Computed properties of Mg2RuPtCu4 (I4/mmm)

This crystal was derived from MgRhCu2 (P4/mmm) by replacing 50% of the Rh by Pt in an ordered pattern, then replacing Rh by Ru.

Method
We optimised the atoms and lattice with plane-wave r2SCAN in our DFT code, keeping the symmetry. We then ran PBEsol+SOC (VASP) on the result. For comparison we relaxed it with the hybrid HSE06 (our DFT code) and PBEsol (our DFT code).

Computing times, on virtual CPUs of a shared AMD EPYC server
Method | k-points | One run
r2SCAN (our DFT code) | 10×10×10 | 2.6 min on 1 CPU
PBEsol (our DFT code) | 10×10×10 | 85 s on 1 CPU
PBEsol+SOC (VASP) | 10×10×10 | not given
MS2 (VASP) | 10×10×10 | not given
MS-B86bl (VASP) | 10×10×10 | not given
HSE06 (our DFT code) | 8×8×8 | 59 s on 16 CPUs
PBEsol+DMFT (w2dynamics) | 10×10×10 | not given
One run is the wall time to compute the 8-atom cell from scratch, at fixed geometry with those k-points, plus any analysis of its bands, orbitals and charges, which differs between methods. DMFT's k-points and times are for primitive cells, which can have fewer atoms, and one run covers its bands and all the iterations of its loop.

r2SCAN tends to overstate a metal's moments. HSE06 tends to make a metal's bands too wide and its moments too large, so a GGA is often nearer to measurement. The density of states is a broadened average over interpolated bands, and can be 20% or more from the value at the Fermi level itself. The spins were started parallel, and another order may lie lower.

Structure
data_Mg2RuPtCu4
_symmetry_space_group_name_H-M 'I4/mmm'
_symmetry_Int_Tables_number 139
_cell_length_a 5.359
_cell_length_b 5.359
_cell_length_c 7.523
_cell_angle_alpha 90
_cell_angle_beta 90
_cell_angle_gamma 90
loop_
_atom_site_label
_atom_site_fract_x
_atom_site_fract_y
_atom_site_fract_z
Mg1 0 0.5 0
Cu1 0.25 0.25 0.25
Pt1 0 0 0.5
Ru1 0 0 0

Stability
At 0 K, r2SCAN finds no imaginary vibration at the zone centre.

Properties
Formation energy (eV/atom): r2SCAN gives −0.128, HSE06 gives −0.187, PBEsol gives −0.092
Spin moment per atom (μB): r2SCAN gives 0.14, HSE06 gives 0.18, PBEsol gives 0.04, PBEsol+SOC gives 0.04
Volume per atom (Å³): r2SCAN gives 13.50, HSE06 gives 13.83, PBEsol gives 13.29
Bulk modulus (GPa): PBEsol gives 148
Density of states at E_F (states/eV per atom): r2SCAN gives 0.31, HSE06 gives 0.20, PBEsol gives 0.58, PBEsol+SOC gives 0.58
Shear modulus (GPa): PBEsol gives 57

It has no band gap in r2SCAN. It has none in HSE06 either. Dynamical mean-field theory (PBEsol+DMFT in w2dynamics; U = 4.7 eV and J = 0.62 eV on Ru d) describes the paramagnet at 600 K. Such results depend on U and J. The paramagnet is a Fermi liquid. It has a mass enhancement of 1.5 and no large unscreened d moment.